Crystal record: Li4NbFe3O8 (C2/m)

The starting structure is Materials Project mp-770958.

Method
VASP relaxed the atoms and the lattice in PBE+U, with PBE PAW potentials (Li_sv, O, Fe_pv, Nb_pv), a 520 eV cutoff, Gaussian smearing of 0.05 eV, U = 5.3 eV on Fe d and 5×5×5 k-points along the computed cell's own vectors. r2SCAN was run once at that geometry, with no U, from the same starting spins. The spins are collinear and spin–orbit coupling is left out, so no moment has an orbital part. An atom's moment is the part within a sphere round it, so the atoms' moments needn't add up to the cell's. In a test, such moments on V to Ni lay typically 0.2 to 0.4 μB from measured ordered moments. In a test, a search of spin orders like the one below ended with antiparallel spins for three in four known antiferromagnets, and with parallel ones for seven in eight ferromagnets.

Computing times, on virtual CPUs of a shared server
Method | k-points | Work | Runs | Total CPU time
PBE+U (VASP) | 5×5×5 | 1 cell of 16 atoms, relaxed | 8 | 2.5 h
r2SCAN (VASP) | 5×5×5 | 1 cell of 16 atoms, fixed geometry | 1 | 31 min
A total includes any relaxation, mostly from another method's geometry, and further runs for band edges, spin states, other properties or references, whose cells and meshes can differ.

The PBE+U formation energy is against the pure elements, each relaxed by the same method but with no U on Fe. It includes the fitted corrections of Wang et al. (2021) that the Materials Project uses: −0.687 eV for each O and −2.256 eV for each Fe. In a test on known compounds, such values lay typically 0.05 eV per atom from measured enthalpies, and over 0.18 in one case of ten. It doesn't show whether the crystal is stable against other compounds.

Structure
The crystal is monoclinic, C2/m (No. 12), with a = 10.469 Å, b = 6.077 Å, c = 6.038 Å, β = 124.5°. These and the sites are of the conventional cell, and the computed one has 16 atoms.

Element | Site | Position | Spin moment in PBE+U (μB) | Spin moment in r2SCAN (μB)
Li | 2b | 0, 1/2, 0 | 0.00 | 0.00
Li | 4f | 1/4, 1/4, 1/2 | 0.00 | 0.00
Li | 2a | 0, 0, 0 | 0.00 | 0.00
O | 4i | 0.2685, 0, 0.2486 | −0.04 | 0.06
O | 8j | 0.0059, 0.2436, 0.2716 | −0.06 | −0.02
O | 4i | 0.2343, 0, 0.7263 | 0.04 | 0.12
Fe | 4e | 1/4, 1/4, 0 | 3.72 | 3.76
Fe | 2d | 0, 1/2, 1/2 | −4.26 | −3.92
Nb | 2c | 0, 0, 1/2 | −0.01 | −0.07

Results
Property | Method and value
Net spin moment of the 16-atom cell | PBE+U gives 3.00 μB, r2SCAN gives 3.87 μB
Formation energy | PBE+U gives −2.182 eV/atom
Volume | PBE+U gives 9.90 Å³ per atom

In PBE+U the state given has antiparallel spins that don't cancel, and a gap at the computed k-points. Its spins started with sizes of 5 μB on Fe. The crystal was first relaxed from a start with parallel spins, and two other patterns of signs were then tried at that geometry. The lower lay 11 meV per atom of Fe below the first state, so it was relaxed in its turn and is the one given. The first had parallel spins, with a net moment of 13.00 μB for this cell. An order that wasn't tried may lie lower. The relaxation kept the symmetry of the atoms and their starting spins. Any distortions of under 0.02 Å were then averaged out. r2SCAN reached another spin state than PBE+U did.